Relaxed structures: GaP

One point defect at a time was put into GaP: Ga vacancy; P interstitial. The perfect cell has 28 atoms. Its lattice was held, and the atoms relaxed.

A neutral Ga vacancy in GaP (R-3m), 28-atom cell, relaxed in r2SCAN:
{"group": "R3", "cell": {"a": 10.165, "c": 19.115}, "sites": [["Ga", "3a", 0, 0, 0.8761], ["Ga", "9b", 0.0469, 0.2308, 0.5144], ["Ga", "9b", 0.0556, 0.2419, 0.3856], ["Ga", "9b", 0.1355, 0.7139, 0.7183], ["Ga", "9b", 0.1387, 0.7074, 0.8468], ["P", "3a", 0, 0, 0.2263], ["P", "3a", 0, 0, 0.341], ["P", "9b", 0.0465, 0.2384, 0.0096], ["P", "9b", 0.0491, 0.247, 0.8934], ["P", "9b", 0.144, 0.7148, 0.2313], ["P", "9b", 0.1558, 0.7114, 0.3456]]}

A neutral P interstitial in GaP (R-3m), 28-atom cell, spin-polarized, relaxed in r2SCAN:
29
Lattice="4.5604 6.2834 -3.842 -7.8398 3.1444 1.921 5.6535 3.1408 5.763" pbc="T T T"
Ga 0.07 5.834 -1.908
Ga 2.395 6.675 -1.867
Ga 3.327 3.538 -0.057
Ga 1.076 2.744 -0.008
P -3.219 5.859 0.034
P 3.616 5.906 0.011
P -1.138 6.585 -0.018
P 5.686 6.646 0.026
Ga -3.197 3.486 0.124
Ga -1.023 8.936 0.055
Ga 1.274 9.684 0.054
Ga 0.195 5.83 1.802
Ga 2.455 6.658 1.893
P -2.027 2.765 2.008
P -6.724 3.532 2.017
P 0.035 3.492 1.988
Ga 6.888 6.06 1.985
P 2.44 9.027 1.987
P 9.267 9.098 1.991
P 4.514 9.732 1.971
P -2.026 6.78 3.004
Ga 1.145 2.73 3.921
P -3.605 5.728 3.917
P 3.5 5.882 3.874
P 5.57 6.6 3.862
Ga 1.353 9.906 3.896
Ga 3.425 3.533 3.989
P -0.188 6.875 4.041
Ga 0.199 5.767 6.039

A neutral P interstitial in GaP (R-3m), 28-atom cell, spin-polarized, relaxed in PBEsol (doubtful):
29
Lattice="4.551 6.2662 -3.8306 -7.8207 3.1336 1.9153 5.6409 3.1329 5.7459" pbc="T T T"
Ga 0.051 5.811 -1.944
Ga 2.368 6.62 -1.837
P -1.166 6.595 -0.088
Ga 1.091 2.736 -0.019
Ga 3.367 3.499 0.009
P 3.586 5.863 0.039
P 5.632 6.667 -0.012
Ga -1.029 8.95 0.034
P -3.226 5.822 0.059
Ga 1.278 9.689 0.057
Ga -3.202 3.451 0.166
Ga 0.118 5.799 1.723
Ga 6.782 6.047 1.949
Ga 2.396 6.617 1.921
P 4.478 9.696 1.937
P -2.028 2.717 2.025
P -6.749 3.522 2.004
P 0.015 3.478 1.953
P 2.406 8.979 1.988
P 9.212 9.036 2.008
P -1.828 6.863 3.003
Ga 1.137 2.756 3.87
P -3.424 5.773 3.918
P 3.46 5.852 3.894
P 5.53 6.579 3.854
Ga 1.307 9.82 3.904
Ga 3.435 3.505 3.974
P 0.07 6.91 4.051
Ga 0.171 5.733 6.042
